Crystal record: CoNi2Si4Ge2 (Imm2)

This crystal was derived from CoNi2Si6 (Immm; itself made from NiSi2 by substitution) by replacing 33.3% of the Si by Ge in an ordered pattern.

VASP relaxed the cell in PBE, with PBE PAW potentials (Si, Co, Ni, Ge_d), a 500 eV cutoff, Gaussian smearing of 0.1 eV. A copy was also relaxed with the machine-learned potential MACE-MPA-0.

Computing times, on virtual CPUs of a shared server
Method | k-points | One run
PBE (VASP) | 8×8×8 | 3 min on 2 CPUs
MACE-MPA-0 | n/a | under 1 s on 1 CPU
One run is the wall time to compute the 9-atom cell from scratch, at fixed geometry with those k-points, plus any analysis of its bands, orbitals and charges, which differs between methods.

The density of states is a broadened average over interpolated bands, and can be 20% or more from the value at the Fermi level itself. The properties listed below are for a state with no moment on Co or Ni.

The crystal is orthorhombic (Imm2). Its primitive cell in POSCAR format:
CoNi2Si4Ge2
1.0
-3.8984 0 0
0 5.5076 0
1.9492 -2.7538 -5.845
Ge Si Co Ni
2 4 1 2
Direct
0.1659 0.4149 0.3317
0.8341 0.0832 0.6683
0.1619 0.9135 0.3238
0.5 0.7539 0
0.5 0.2434 0
0.8381 0.5897 0.6762
0 0.992 0
0.6638 0.6686 0.3277
0.3362 0.3409 0.6723

At 0 K, MACE-MPA-0 finds no imaginary vibration in a supercell of 72 atoms. Its PBE energy of mixing from CoNi2Si6 and CoNi2Ge6 in the Immm structure is +34 meV/atom.

Method | Formation energy (eV/atom) | Volume per atom (Å³) | Bulk modulus (GPa) | Density of states within 0.4 eV of E_F (states/eV per atom)
PBE | −0.303 | 13.94 | n/a | 0.26
MACE-MPA-0 | −0.309 | 14.05 | 148 | n/a

It has no band gap in PBE.